Relaxed structures: Cd2SiO4

One point defect at a time was put into Cd2SiO4: O vacancy; Si vacancy; Cd-on-Si antisite. The perfect cell has 28 atoms. Its lattice was held, and the atoms relaxed.

Cd2SiO4 (Fddd), relaxed in r2SCAN+D4:
{"group": "Fddd", "origin": 2, "cell": {"a": 5.993, "b": 9.766, "c": 11.857}, "sites": [["Cd", "16f", 0.125, 0.3086, 0.125], ["O", "32h", 0.0308, 0.2705, 0.9488], ["Si", "8b", 0.125, 0.125, 0.625]]}

A neutral O vacancy in Cd2SiO4 (Fddd), 28-atom cell, relaxed in r2SCAN:
27
Lattice="-6.0133 0 0 0 -4.9075 -5.9354 0 -4.9075 5.9354" pbc="T T T"
Si -2.929 -4.902 -5.727
O -5.494 -6.371 -3.868
O -0.543 -3.42 -3.842
Cd -1.685 -5.55 -3.29
Cd -4.565 -4.277 -2.983
O -2.468 -3.462 -2.134
O -3.678 -6.347 -2.048
O -0.953 -5.898 -0.985
O -5.082 -3.874 -0.879
O -1.965 -8.87 -0.741
O -3.767 -1.092 -0.7
Cd -5.981 -7.947 -0.023
Cd -2.972 -6.695 -0.002
Si -0.039 -4.91 -0.047
Cd -3.015 -3.206 -0.033
Cd -5.941 -1.842 -0.018
O -0.985 -3.88 0.831
O -3.977 -8.711 0.853
O -5.115 -5.888 0.879
O -2.425 -6.289 2.125
O -3.53 -3.426 2.101
Si -1.495 -7.346 2.984
Cd -4.472 -5.579 3.021
Cd -1.51 -4.238 3.001
Si -4.546 -2.467 2.963
O -5.453 -3.552 3.795
O -0.54 -6.344 3.883

A neutral O vacancy in Cd2SiO4 (Fddd), 28-atom cell, relaxed in PBEsol:
27
Lattice="-6.0035 0 0 0 -4.9139 -5.9102 0 -4.9139 5.9102" pbc="T T T"
Si -2.92 -4.907 -5.697
O -5.497 -6.368 -3.86
O -0.544 -3.441 -3.835
Cd -1.688 -5.551 -3.272
Cd -4.556 -4.286 -2.973
Si -1.492 -2.444 -2.938
O -2.464 -3.476 -2.113
O -3.669 -6.342 -2.038
O -0.958 -5.914 -0.992
O -5.071 -3.876 -0.883
O -1.954 -8.877 -0.745
O -3.76 -1.099 -0.7
Cd -5.97 -7.95 -0.023
Cd -2.965 -6.709 -0.004
Si -0.041 -4.921 -0.047
Cd -3.007 -3.195 -0.03
Cd -5.932 -1.859 -0.02
O -0.985 -3.88 0.839
O -3.968 -8.71 0.859
O -5.105 -5.908 0.884
O -2.425 -6.29 2.111
O -3.522 -3.436 2.083
Si -4.541 -2.467 2.947
Cd -4.463 -5.576 3.011
Cd -1.51 -4.252 2.989
O -5.446 -3.563 3.786
O -0.532 -6.345 3.872

A neutral O vacancy in Cd2SiO4 (Fddd), 28-atom cell, relaxed in r2SCAN+D4:
27
Lattice="-5.9926 0 0 0 -4.8832 -5.9287 0 -4.8832 5.9287" pbc="T T T"
Si -2.915 -4.884 -5.72
O -5.478 -6.335 -3.861
O -0.541 -3.409 -3.841
Cd -1.68 -5.532 -3.286
Cd -4.549 -4.248 -2.978
O -2.461 -3.45 -2.132
O -3.661 -6.311 -2.045
O -0.949 -5.871 -0.988
O -5.066 -3.847 -0.879
O -1.954 -8.826 -0.742
O -3.759 -1.089 -0.701
Cd -5.956 -7.913 -0.023
Cd -2.959 -6.658 -0.003
Si -0.039 -4.884 -0.048
Cd -3.008 -3.194 -0.033
Cd -5.933 -1.819 -0.015
O -0.984 -3.857 0.831
O -3.959 -8.668 0.856
O -5.094 -5.861 0.877
O -2.418 -6.255 2.121
O -3.516 -3.411 2.098
Si -1.49 -7.311 2.979
Cd -4.457 -5.559 3.019
Cd -1.506 -4.211 2.998
Si -4.53 -2.454 2.961
O -5.433 -3.538 3.793
O -0.537 -6.31 3.876

A neutral Si vacancy in Cd2SiO4 (Fddd), 28-atom cell, spin-polarized, relaxed in r2SCAN:
{"group": "C222", "cell": {"a": 9.815, "b": 11.871, "c": 6.013}, "sites": [["Cd", "4e", 0.1842, 0, 0], ["Cd", "4f", 0.1936, 0.5, 0.5], ["Cd", "8l", 0.0638, 0.246, 0.7438], ["O", "8l", 0.1036, 0.4251, 0.8439], ["O", "8l", 0.108, 0.0627, 0.6689], ["O", "8l", 0.1435, 0.1792, 0.0888], ["O", "8l", 0.1474, 0.3231, 0.406], ["Si", "2b", 0, 0.5, 0], ["Si", "4k", 0.25, 0.25, 0.2459]]}

A neutral Si vacancy in Cd2SiO4 (Fddd), 28-atom cell, spin-polarized, relaxed in PBEsol:
{"group": "C222", "cell": {"a": 9.828, "b": 11.82, "c": 6.004}, "sites": [["Cd", "4e", 0.1851, 0, 0], ["Cd", "4f", 0.1975, 0.5, 0.5], ["Cd", "8l", 0.0647, 0.2441, 0.7433], ["O", "8l", 0.1042, 0.4239, 0.8435], ["O", "8l", 0.1061, 0.0602, 0.674], ["O", "8l", 0.1418, 0.1793, 0.0903], ["O", "8l", 0.1473, 0.3242, 0.4084], ["Si", "2b", 0, 0.5, 0], ["Si", "4k", 0.25, 0.25, 0.2474]]}

A neutral Si vacancy in Cd2SiO4 (Fddd), 28-atom cell, spin-polarized, relaxed in r2SCAN+D4:
{"group": "C222", "cell": {"a": 9.766, "b": 11.857, "c": 5.993}, "sites": [["Cd", "4e", 0.1835, 0, 0], ["Cd", "4f", 0.1933, 0.5, 0.5], ["Cd", "8l", 0.0646, 0.2456, 0.7433], ["O", "8l", 0.104, 0.425, 0.8436], ["O", "8l", 0.1064, 0.0617, 0.668], ["O", "8l", 0.1432, 0.1792, 0.0879], ["O", "8l", 0.1472, 0.3232, 0.4061], ["Si", "2b", 0, 0.5, 0], ["Si", "4k", 0.25, 0.25, 0.2454]]}

A neutral Cd-on-Si antisite in Cd2SiO4 (Fddd), 28-atom cell, spin-polarized, relaxed in r2SCAN:
{"group": "C222", "cell": {"a": 9.815, "b": 11.871, "c": 6.013}, "sites": [["Cd", "2d", 0, 0, 0.5], ["Cd", "4e", 0.1915, 0, 0], ["Cd", "4f", 0.1699, 0.5, 0.5], ["Cd", "8l", 0.0696, 0.2494, 0.7538], ["O", "8l", 0.0994, 0.4245, 0.8444], ["O", "8l", 0.141, 0.3213, 0.4085], ["O", "8l", 0.1441, 0.1753, 0.1081], ["O", "8l", 0.1458, 0.0803, 0.6845], ["Si", "2b", 0, 0.5, 0], ["Si", "4k", 0.25, 0.25, 0.2591]]}

A neutral Cd-on-Si antisite in Cd2SiO4 (Fddd), 28-atom cell, spin-polarized, relaxed in PBEsol:
{"group": "C222", "cell": {"a": 9.828, "b": 11.82, "c": 6.004}, "sites": [["Cd", "2d", 0, 0, 0.5], ["Cd", "4e", 0.1887, 0, 0], ["Cd", "4f", 0.1735, 0.5, 0.5], ["Cd", "8l", 0.0701, 0.2497, 0.7539], ["O", "8l", 0.1005, 0.4238, 0.8442], ["O", "8l", 0.1398, 0.3226, 0.4084], ["O", "8l", 0.1426, 0.1739, 0.1122], ["O", "8l", 0.1466, 0.0825, 0.6869], ["Si", "2b", 0, 0.5, 0], ["Si", "4k", 0.25, 0.25, 0.261]]}

A neutral Cd-on-Si antisite in Cd2SiO4 (Fddd), 28-atom cell, spin-polarized, relaxed in r2SCAN+D4:
{"group": "C222", "cell": {"a": 9.766, "b": 11.857, "c": 5.993}, "sites": [["Cd", "2d", 0, 0, 0.5], ["Cd", "4e", 0.1908, 0, 0], ["Cd", "4f", 0.169, 0.5, 0.5], ["Cd", "8l", 0.0701, 0.2494, 0.7538], ["O", "8l", 0.0997, 0.4244, 0.8442], ["O", "8l", 0.1406, 0.3214, 0.4083], ["O", "8l", 0.1437, 0.1751, 0.1077], ["O", "8l", 0.1463, 0.0806, 0.6839], ["Si", "2b", 0, 0.5, 0], ["Si", "4k", 0.25, 0.25, 0.2589]]}
